Computed properties of Mg6BSi2 (P-62m)

This crystal was modelled from Ti6BSi2 (P-62m) by replacing Ti by Mg.

The geometry is from PBE (420 eV cutoff) under symmetry constraints. Values from the machine-learned potential SevenNet-l3i5 follow a separate relaxation.

Computing times, on virtual CPUs of a shared Intel Xeon (Granite Rapids) server
Method | k-points | One run
PBE | 6×6×10 | 68 s on 1 CPU
r2SCAN | 6×6×10 | 32 s on 1 CPU
SevenNet-l3i5 | n/a | under 1 s on 1 CPU
One run is the wall time to compute the 9-atom cell from scratch, at fixed geometry with those k-points, plus any analysis of its bands, orbitals and charges, which differs between methods.

The density of states is a broadened average over interpolated bands, and can be 20% or more from the value at the Fermi level itself.

The crystal is hexagonal (P-62m). Its primitive cell in extended XYZ format, in Å:
9
Lattice="6.1194 0 -3.533 -6.1194 0 -3.533 0 3.7096 0" pbc="T T T"
B 0 0 0
Si -2.04 1.855 -3.533
Si 2.04 1.855 -3.533
Mg 1.466 1.855 -0.847
Mg 0 1.855 -5.373
Mg -1.466 1.855 -0.847
Mg 3.751 0 -2.165
Mg 0 0 -2.735
Mg -3.751 0 -2.165

Formation energy (eV/atom): PBE gives 0.039, SevenNet-l3i5 gives 0.066
Volume per atom (Å³): PBE gives 17.82, SevenNet-l3i5 gives 17.97
Bulk modulus (GPa): PBE gives 62, SevenNet-l3i5 gives 61
Density of states at E_F (states/eV per atom): PBE gives 0.21
Shear modulus (GPa): PBE gives 42, SevenNet-l3i5 gives 26
Debye temperature from elasticity (K): PBE gives 549, SevenNet-l3i5 gives 442

It has no band gap in PBE, and the states at the Fermi level are mainly Si p, B p and Mg s.

At 0 K, SevenNet-l3i5 finds no imaginary vibration in a supercell of 72 atoms. In PBE it is unstable against its elements.